Computed properties of Cd2SnPbAs4 (I-42m)

Cd2SnPbAs4 was built from Cd2SnGeAs4 (I-42m) by replacing Ge by Pb.

The geometry is from r2SCAN (500 eV cutoff) under symmetry constraints. Values from the hybrid HSE06 and PBEsol follow a separate relaxation.

Computing times, on virtual CPUs of a shared AMD EPYC server
Method | k-points | One run
r2SCAN | 9×9×9 | 3.5 min on 1 CPU
PBEsol | 9×9×9 | 2.4 min on 1 CPU
r2SCAN+SOC | 9×9×9 | 3.4 min on 4 CPUs
HISS | 9×9×9 | 97 s on 16 CPUs
HSE06 | 9×9×9 | 91 s on 16 CPUs
One run is the wall time to compute the 8-atom cell from scratch, at fixed geometry with those k-points, plus any analysis of its bands, orbitals and charges, which differs between methods.

For the thermal conductivity, force constants were fitted to randomly displaced supercells, with k-meshes of their own, for the phonons' Boltzmann equation with three-phonon, four-phonon and isotope scattering. The crystal is perfect, ordered and at its 0 K volume, and conduction and scattering by electrons are left out. With r2SCAN or PBEsol, half of about 90 measured crystals came within a fifth and nine in ten within a factor of 2, not counting the softest and most anharmonic, for which no value is given. Where a gap was too narrow for Born charges, long-range dipole forces are left out, which in tests changed a value by up to about 10%. A random alloy can conduct several times less than an ordered one, and tens of times less if its masses differ widely. A learned potential lacks long-range dipole forces, and is typically 10 to 25% from DFT. HSE06 tends to make a metal's bands too wide and its moments too large, so a GGA is often nearer to measurement.

{"space_group": "I-42m (No. 121)", "abc_angstrom": [6.14, 6.14, 12.375], "angles": [90, 90, 90], "sites": [["Pb", "2b", 0, 0, 0.5], ["As", "8i", 0.2424, 0.2424, 0.1288], ["Cd", "4d", 0, 0.5, 0.25], ["Sn", "2a", 0, 0, 0]]}

Method | Formation energy (eV/atom) | Volume per atom (Å³) | Mean lattice thermal conductivity at 300 K (W/(m K)) | Bulk modulus (GPa)
r2SCAN | −0.124 | 29.16 | 8.37 | n/a
HSE06 | −0.109 | 29.12 | n/a | n/a
PBEsol | 0.005 | 28.69 | 6.58 | 52

It has no band gap in r2SCAN, and the states at the Fermi level are mainly As p. It has none in HISS or HSE06 either.

At 0 K, r2SCAN finds no imaginary vibration at the zone centre.